TaZr2P3 (I4/mmm)

TaZr2P3 was derived from TaNb2N3 (I4/mmm; itself made from NbN by substitution) by replacing Nb by Zr, then replacing N by P.

The geometry is from PBEsol (VASP, 520 eV cutoff) under symmetry constraints. Values from the machine-learned potential PET-OMat-S follow a separate relaxation.

Computing times, on virtual CPUs of a shared server
Method | k-points | One run
PBEsol (VASP) | 10×10×10 | 1.8 min on 1 CPU
revTPSS (VASP) | 10×10×10 | 4.7 min on 2 CPUs
PET-OMat-S | n/a | under 1 s on 1 CPU
One run is the wall time to compute the 6-atom cell from scratch, at fixed geometry with those k-points, plus any analysis of its bands, orbitals and charges, which differs between methods.

A machine-learned potential finds that this structure, once disturbed, distorts and gains at least 23 meV per atom. The density of states is a broadened average over interpolated bands, and can be 20% or more from the value at the Fermi level itself. The formation energy's elemental references include orthorhombic P.

The crystal is tetragonal (I4/mmm). Its primitive cell in extended XYZ format, in Å:
6
Lattice="0 0 3.6486 -3.6486 0 0 1.8243 -7.7288 1.8243" pbc="T T T"
P 0 -5.202 3.649
P 0 0 0
P -1.824 -2.527 1.824
Zr 0 -2.581 3.649
Zr -1.824 -5.148 1.824
Ta -1.824 0 1.824

At 0 K, PBEsol finds no imaginary vibration at the zone centre, though PET-OMat-S finds it unstable, with imaginary vibration in a supercell of 24 atoms (down to 82i cm⁻¹).

Formation energy (eV/atom): PBEsol gives −1.101, PET-OMat-S gives −1.044
Volume per atom (Å³): PBEsol gives 17.15, PET-OMat-S gives 17.66
Bulk modulus (GPa): PBEsol gives 162, PET-OMat-S gives 148
Density of states at E_F (states/eV per atom): PBEsol gives 0.52
Shear modulus (GPa): PBEsol gives 86, PET-OMat-S gives 70
Debye temperature from elasticity (K): PBEsol gives 438, PET-OMat-S gives 400
Highest phonon at Γ (cm⁻¹): PBEsol gives 374, PET-OMat-S gives 358

It has no band gap in PBEsol, and the states at the Fermi level are mainly Zr d and Ta d.